Co4Hf3V (Im-3m)

Co4Hf3V was built from CoSi (Pm-3m) by replacing Si by V, then replacing 75% of the V by Hf in an ordered pattern.

How was it computed?
Our DFT code relaxed the cell in r2SCAN, with our DFT code's soft PAW datasets, plane waves to 500 eV, Gaussian smearing of 0.1 eV. A copy was also relaxed with the hybrid HSE06 (our DFT code) and PBEsol (our DFT code).

Computing times, on virtual CPUs of a shared AMD EPYC server
Method | k-points | One run
r2SCAN (our DFT code) | 9×9×9 | 1.9 min on 1 CPU
PBEsol (our DFT code) | 9×9×9 | 66 s on 1 CPU
TPSS (VASP) | 9×9×9 | not given
r2SCAN-L (VASP) | 9×9×9 | not given
HSE06 (our DFT code) | 7×7×7 | 61 s on 16 CPUs
RPA@PBEsol (VASP) | n/a | not given
PBEsol+DMFT (w2dynamics) | 12×12×12 | not given
One run is the wall time to compute the 8-atom cell from scratch, at fixed geometry with those k-points, plus any analysis of its bands, orbitals and charges, which differs between methods. The RPA's time for a cell covers about twenty starts of its program, on the primitive cell and several k-meshes, which count as one run. DMFT's k-points and times are for primitive cells, which can have fewer atoms, and one run covers its bands and all the iterations of its loop.

r2SCAN tends to overstate a metal's moments. HSE06 tends to make a metal's bands too wide and its moments too large, so a GGA is often nearer to measurement. Bulk Co4Hf3V was computed with parallel spins. At its relaxed geometry under PBEsol, one antiparallel start ends about 25 meV per magnetic atom higher, and no other order was tried.

What does the calculation predict?
Property | Method and value
Formation energy (eV/atom) | r2SCAN gives −0.329, HSE06 gives −0.489, PBEsol gives −0.256
Spin moment per atom (μB) | r2SCAN gives 0.65, HSE06 gives 0.67, PBEsol gives 0.62
Volume per atom (Å³) | r2SCAN gives 14.96, HSE06 gives 15.48, PBEsol gives 14.38
Bulk modulus (GPa) | HSE06 gives 138, PBEsol gives 174

It has no band gap in r2SCAN, and the states at the Fermi level are mainly Hf d, V d and Co d. It has none in HSE06 either. Dynamical mean-field theory (PBEsol+DMFT in w2dynamics; U = 7.3 eV and J = 0.88 eV on Co d; U = 4.9 eV and J = 0.64 eV on V d) describes the paramagnet at 600 K. Such results depend on U and J. The paramagnet is a metal whose quasiparticles are damped, so its mass enhancement is rough. It has a mass enhancement of 2.4 and unscreened d moments of up to 1.7 μB.

What is known of its stability?
At 0 K, r2SCAN finds no imaginary vibration at the zone centre. Its r2SCAN energy of mixing from CoV and CoHf in the Pm-3m structure is +35 meV/atom. The RPA's numerical error is about 5 meV per atom in a crystal with a clear gap and 15 in one without (40 in a magnetic metal), or at times three times that, so it doesn't resolve smaller differences. Its formation energies count from magnetic elements whose own energies can be 0.1 to 0.2 eV per atom off. In RPA@PBEsol (VASP), at the r2SCAN geometry and so with some strain energy, this crystal's formation energy from the elements is −0.243 eV/atom.

Where are the atoms?
data_Co4Hf3V
_symmetry_space_group_name_H-M 'Im-3m'
_symmetry_Int_Tables_number 229
_cell_length_a 6.209
_cell_length_b 6.209
_cell_length_c 6.209
_cell_angle_alpha 90
_cell_angle_beta 90
_cell_angle_gamma 90
loop_
_atom_site_label
_atom_site_fract_x
_atom_site_fract_y
_atom_site_fract_z
Hf1 0 0 0.5
V1 0 0 0
Co1 0.25 0.25 0.25